Relaxed structures: Ni2AgSn

In Ni2AgSn, every Sn atom was replaced by Si, Ge or In. Each began in the structure of Ni2AgSn, and the atoms and the lattice relaxed within its symmetry.

Ni2AgSn (Fm-3m), relaxed in LDA (CP2K):
{"group": "Fm-3m", "cell": {"a": 6.037}, "sites": [["Ag", "4b", 0, 0, 0.5], ["Ni", "8c", 0.25, 0.25, 0.25], ["Sn", "4a", 0, 0, 0]]}

Ni2AgSi (Fm-3m), unstable to distortion according to a learned potential, relaxed in r2SCAN (VASP):
{"group": "Fm-3m", "cell": {"a": 5.816}, "sites": [["Ag", "4b", 0, 0, 0.5], ["Ni", "8c", 0.25, 0.25, 0.25], ["Si", "4a", 0, 0, 0]]}

Ni2AgSi (Fm-3m), unstable to distortion according to a learned potential, relaxed in LDA (CP2K):
{"group": "Fm-3m", "cell": {"a": 5.752}, "sites": [["Ag", "4b", 0, 0, 0.5], ["Ni", "8c", 0.25, 0.25, 0.25], ["Si", "4a", 0, 0, 0]]}

Ni2AgGe (Fm-3m), unstable to distortion according to a learned potential, relaxed in LDA (CP2K):
{"group": "Fm-3m", "cell": {"a": 5.831}, "sites": [["Ag", "4b", 0, 0, 0.5], ["Ge", "4a", 0, 0, 0], ["Ni", "8c", 0.25, 0.25, 0.25]]}

Ni2AgIn (Fm-3m), unstable to distortion according to a learned potential, relaxed in r2SCAN (VASP):
{"group": "Fm-3m", "cell": {"a": 6.12}, "sites": [["Ag", "4b", 0, 0, 0.5], ["In", "4a", 0, 0, 0], ["Ni", "8c", 0.25, 0.25, 0.25]]}

Ni2AgIn (Fm-3m), unstable to distortion according to a learned potential, relaxed in LDA (CP2K):
{"group": "Fm-3m", "cell": {"a": 6.03}, "sites": [["Ag", "4b", 0, 0, 0.5], ["In", "4a", 0, 0, 0], ["Ni", "8c", 0.25, 0.25, 0.25]]}

Ni2AgGe (Fm-3m), held on the lattice of Ni2AgSn, spin-polarized, relaxed in PBEsol (our DFT code):
{"group": "Fm-3m", "cell": {"a": 6.088}, "sites": [["Ag", "4b", 0, 0, 0.5], ["Ge", "4a", 0, 0, 0], ["Ni", "8c", 0.25, 0.25, 0.25]]}

Ni2AgGe (Fm-3m), held on the lattice of Ni2AgSn, spin-polarized, relaxed in r2SCAN (VASP):
{"group": "Fm-3m", "cell": {"a": 6.121}, "sites": [["Ag", "4b", 0, 0, 0.5], ["Ge", "4a", 0, 0, 0], ["Ni", "8c", 0.25, 0.25, 0.25]]}

Ni2AgGe (Fm-3m), held on the lattice of Ni2AgSn, spin-polarized, relaxed in LDA (CP2K):
{"group": "Fm-3m", "cell": {"a": 6.037}, "sites": [["Ag", "4b", 0, 0, 0.5], ["Ge", "4a", 0, 0, 0], ["Ni", "8c", 0.25, 0.25, 0.25]]}
